Relaxed structures: HfMoN2

One point defect at a time was put into HfMoN2: N vacancy; Hf vacancy. The perfect cell has 36 atoms. Its lattice was held, and the atoms relaxed.

HfMoN2 (P3m1), relaxed in r2SCAN:
{"group": "P3m1", "cell": {"a": 2.98, "c": 5.605}, "sites": [["Hf", "1b", "1/3", "2/3", 0.0001], ["Mo", "1c", "2/3", "1/3", 0.5001], ["N", "1a", 0, 0, 0.2669], ["N", "1a", 0, 0, 0.733]]}

A neutral N vacancy in HfMoN2 (P3m1), 36-atom cell, relaxed in r2SCAN:
{"group": "R3m", "cell": {"a": 8.94, "c": 16.815}, "sites": [["Hf", "9b", 0.2216, 0.4431, 0.9988], ["Hf", "9b", 0.2217, 0.1109, 0.6713], ["Hf", "9b", 0.2222, 0.1111, 0.9985], ["Mo", "9b", 0.103, 0.5515, 0.4982], ["Mo", "9b", 0.1099, 0.2198, 0.5009], ["Mo", "9b", 0.1109, 0.5554, 0.8332], ["N", "3a", 0, 0, 0.0868], ["N", "3a", 0, 0, 0.2454], ["N", "3a", 0, 0, 0.4225], ["N", "3a", 0, 0, 0.5787], ["N", "3a", 0, 0, 0.903], ["N", "18c", 0.0039, 0.3342, 0.0887], ["N", "18c", 0.0065, 0.3391, 0.2456]]}

A neutral N vacancy in HfMoN2 (P3m1), 36-atom cell, relaxed in PBEsol:
{"group": "R3m", "cell": {"a": 8.926, "c": 16.543}, "sites": [["Hf", "9b", 0.2211, 0.1105, 0.6711], ["Hf", "9b", 0.2216, 0.4431, 0.9989], ["Hf", "9b", 0.2221, 0.4443, 0.665], ["Mo", "9b", 0.1015, 0.5507, 0.499], ["Mo", "9b", 0.1097, 0.2194, 0.5009], ["Mo", "9b", 0.111, 0.5555, 0.8329], ["N", "3a", 0, 0, 0.086], ["N", "3a", 0, 0, 0.246], ["N", "3a", 0, 0, 0.4218], ["N", "3a", 0, 0, 0.5796], ["N", "3a", 0, 0, 0.9036], ["N", "18c", 0.0032, 0.334, 0.0881], ["N", "18c", 0.0066, 0.339, 0.246]]}

A neutral Hf vacancy in HfMoN2 (P3m1), 36-atom cell, relaxed in r2SCAN:
{"group": "R3m", "cell": {"a": 8.94, "c": 16.815}, "sites": [["Hf", "3a", 0, 0, 0.2225], ["Hf", "3a", 0, 0, 0.5565], ["Hf", "18c", 0.002, 0.3402, 0.5554], ["Mo", "9b", 0.2196, 0.1098, 0.3895], ["Mo", "9b", 0.2199, 0.1099, 0.052], ["Mo", "9b", 0.2203, 0.1101, 0.725], ["N", "9b", 0.1031, 0.5516, 0.4645], ["N", "9b", 0.1042, 0.5521, 0.6455], ["N", "9b", 0.1067, 0.5533, 0.9773], ["N", "9b", 0.1089, 0.5544, 0.1359], ["N", "9b", 0.1092, 0.5546, 0.8006], ["N", "9b", 0.1109, 0.5555, 0.3095]]}

A neutral Hf vacancy in HfMoN2 (P3m1), 36-atom cell, relaxed in PBEsol:
{"group": "R3m", "cell": {"a": 8.926, "c": 16.543}, "sites": [["Hf", "3a", 0, 0, 0.2227], ["Hf", "3a", 0, 0, 0.5565], ["Hf", "18c", 0.0036, 0.3411, 0.5554], ["Mo", "9b", 0.2196, 0.1098, 0.3895], ["Mo", "9b", 0.2199, 0.11, 0.0521], ["Mo", "9b", 0.2206, 0.1103, 0.7249], ["N", "9b", 0.1042, 0.5521, 0.4647], ["N", "9b", 0.1048, 0.5524, 0.6455], ["N", "9b", 0.1071, 0.5535, 0.9766], ["N", "9b", 0.1096, 0.5548, 0.1361], ["N", "9b", 0.1098, 0.5549, 0.8016], ["N", "9b", 0.111, 0.222, 0.6422]]}
